Relaxed structures: Co10NiCu

The amount of Ru in Co10NiCu was varied, by putting it in place of one Co atom (site 2 of 10) in cells of 36 and 12 atoms. In each cell the atoms and the lattice relaxed.

Co10NiCu (P3m1), spin-polarized, relaxed in PBEsol:
{"group": "P3m1", "cell": {"a": 2.457, "c": 23.98}, "sites": [["Co", "1a", 0, 0, 0.1255], ["Co", "1a", 0, 0, 0.2912], ["Co", "1a", 0, 0, 0.4563], ["Co", "1a", 0, 0, 0.621], ["Co", "1a", 0, 0, 0.7956], ["Co", "1c", "2/3", "1/3", 0.0436], ["Co", "1c", "2/3", "1/3", 0.2087], ["Co", "1c", "2/3", "1/3", 0.374], ["Co", "1c", "2/3", "1/3", 0.5398], ["Co", "1c", "2/3", "1/3", 0.8761], ["Cu", "1c", "2/3", "1/3", 0.7082], ["Ni", "1a", 0, 0, 0.96]]}

Ru substituting for Co (site 2 of 10) in Co10NiCu (P3m1), 3.33% Ru, spin-polarized, relaxed in PBEsol:
{"group": "P31m", "cell": {"a": 4.27, "c": 24.037}, "sites": [["Co", "1a", 0, 0, 0.2917], ["Co", "1a", 0, 0, 0.457], ["Co", "1a", 0, 0, 0.621], ["Co", "1a", 0, 0, 0.7949], ["Co", "2b", "1/3", "2/3", 0.1255], ["Co", "2b", "1/3", "2/3", 0.2928], ["Co", "2b", "1/3", "2/3", 0.457], ["Co", "2b", "1/3", "2/3", 0.6209], ["Co", "2b", "1/3", "2/3", 0.795], ["Co", "3c", 0, 0.6614, 0.2102], ["Co", "3c", 0, 0.6617, 0.0419], ["Co", "3c", 0, 0.6667, 0.5402], ["Co", "3c", 0, 0.667, 0.8751], ["Co", "3c", 0, 0.6671, 0.3749], ["Cu", "3c", 0, 0.6667, 0.7079], ["Ni", "1a", 0, 0, 0.959], ["Ni", "2b", "1/3", "2/3", 0.9585], ["Ru", "1a", 0, 0, 0.1261]]}

Ru substituting for Co (site 2 of 10) in Co10NiCu (P3m1), 10% Ru, spin-polarized, relaxed in PBEsol:
12
Lattice="2.4965 0 0 -1.2482 2.162 0 0 0 23.9758" pbc="T T T"
Co 0 1.441 0.947
Ru 1.248 0.721 3.02
Co 0 1.441 5.098
Co 1.248 0.721 7.056
Co 0 1.441 9.02
Co 1.248 0.721 10.979
Co 0 1.441 12.962
Co 1.248 0.721 14.887
Cu 0 1.441 16.96
Co 1.248 0.721 19.035
Co 0 1.441 20.949
Ni 1.248 0.721 22.94
